Relaxed structures: Pb2SnTiO6

In Pb2SnTiO6 at 12 GPa, every Ti atom was replaced by Zr, Nb or Ru. Each began in the structure of Pb2SnTiO6, and the atoms and the lattice relaxed at 12 GPa within its symmetry.

Pb2SnZrO6 (P4/mmm), at 12 GPa, relaxed in PBEsol (Quantum ESPRESSO):
{"group": "P4/mmm", "cell": {"a": 5.673, "c": 4.042}, "sites": [["O", "1a", 0, 0, 0], ["O", "1c", 0.5, 0.5, 0], ["O", "4k", 0.2519, 0.2519, 0.5], ["Pb", "2f", 0, 0.5, 0], ["Sn", "1d", 0.5, 0.5, 0.5], ["Zr", "1b", 0, 0, 0.5]]}

Pb2SnRuO6 (P4/mmm), at 12 GPa, spin-polarized, relaxed in PBEsol (Quantum ESPRESSO):
{"group": "P4/mmm", "cell": {"a": 5.605, "c": 3.85}, "sites": [["O", "1a", 0, 0, 0], ["O", "1c", 0.5, 0.5, 0], ["O", "4k", 0.2462, 0.2462, 0.5], ["Pb", "2f", 0, 0.5, 0], ["Ru", "1b", 0, 0, 0.5], ["Sn", "1d", 0.5, 0.5, 0.5]]}
